Relaxed structures: Ti2CoAl2

In Ti2CoAl2, a fraction x of the Co atoms was replaced by Ir. Every composition used one cell of 10 atoms with 2 of these sites, and the atoms and the lattice relaxed.

Ti2CoAl2 (P-1), relaxed in r2SCAN:
{"group": "P-1", "cell": {"a": 2.909, "b": 5.063, "c": 5.365, "alpha": 81.72, "beta": 74.28, "gamma": 73.31}, "sites": [["Al", "2i", 0.2614, 0.1548, 0.3225], ["Co", "1h", 0.5, 0.5, 0.5], ["Ti", "2i", 0.0875, 0.7095, 0.1158]]}

Ti2CoAl2 (started in P-1), relaxed in PBEsol (doubtful: it relaxed to a cell whose proportions differ from the given one's by over 8%):
{"group": "C2/m", "cell": {"a": 9.622, "b": 2.901, "c": 6.802, "beta": 130.96}, "sites": [["Al", "4i", 0.2376, 0.5, 0.3209], ["Co", "2d", 0, 0.5, 0.5], ["Ti", "4i", 0.0877, 0, 0.8843]]}

Ti2CoAl2 (P-1), relaxed in HSE06:
{"group": "P-1", "cell": {"a": 2.914, "b": 5.107, "c": 5.278, "alpha": 82.29, "beta": 73.98, "gamma": 73.44}, "sites": [["Al", "2i", 0.2606, 0.1567, 0.3219], ["Co", "1h", 0.5, 0.5, 0.5], ["Ti", "2i", 0.0884, 0.7077, 0.1164]]}

Ti4CoIrAl4 (P-1), spin-polarized, relaxed in PBEsol (doubtful: it relaxed to a cell whose proportions differ from the given one's by over 8%):
{"group": "P-1", "cell": {"a": 4.988, "b": 5.437, "c": 5.923, "alpha": 74.29, "beta": 72.82, "gamma": 89.04}, "sites": [["Al", "2i", 0.1397, 0.6807, 0.285], ["Al", "2i", 0.1468, 0.6873, 0.8019], ["Co", "1e", 0.5, 0.5, 0], ["Ir", "1h", 0.5, 0.5, 0.5], ["Ti", "2i", 0.2897, 0.1021, 0.3995], ["Ti", "2i", 0.2924, 0.1123, 0.9035]]}

Ti4CoIrAl4 (P-1), spin-polarized, relaxed in HSE06 (doubtful: the cells may be in different spin or electronic states, so their differences needn't come from the stated change):
{"group": "P-1", "cell": {"a": 4.999, "b": 5.503, "c": 6.004, "alpha": 74.14, "beta": 72.4, "gamma": 88.85}, "sites": [["Al", "2i", 0.1399, 0.6823, 0.288], ["Al", "2i", 0.1459, 0.6867, 0.7993], ["Co", "1e", 0.5, 0.5, 0], ["Ir", "1h", 0.5, 0.5, 0.5], ["Ti", "2i", 0.2908, 0.1009, 0.4008], ["Ti", "2i", 0.2928, 0.1109, 0.903]]}

Ti2IrAl2 (P-1), relaxed in r2SCAN:
{"group": "P-1", "cell": {"a": 2.983, "b": 4.976, "c": 5.615, "alpha": 90.03, "beta": 105.4, "gamma": 107.44}, "sites": [["Al", "2i", 0.4106, 0.1343, 0.6869], ["Ir", "1g", 0, 0.5, 0.5], ["Ti", "2i", 0.1938, 0.2887, 0.0997]]}

Ti2IrAl2 (P-1), relaxed in PBEsol (doubtful: it relaxed to a cell whose proportions differ from the given one's by over 8%):
{"group": "P-1", "cell": {"a": 2.971, "b": 4.921, "c": 5.61, "alpha": 90.05, "beta": 105.35, "gamma": 107.56}, "sites": [["Al", "2i", 0.4095, 0.1308, 0.6882], ["Ir", "1g", 0, 0.5, 0.5], ["Ti", "2i", 0.1932, 0.2893, 0.0978]]}

Ti2IrAl2 (P-1), relaxed in HSE06:
{"group": "P-1", "cell": {"a": 2.959, "b": 4.963, "c": 5.653, "alpha": 90.51, "beta": 105.16, "gamma": 107.34}, "sites": [["Al", "2i", 0.4133, 0.1363, 0.6904], ["Ir", "1g", 0, 0.5, 0.5], ["Ti", "2i", 0.1957, 0.2901, 0.1019]]}
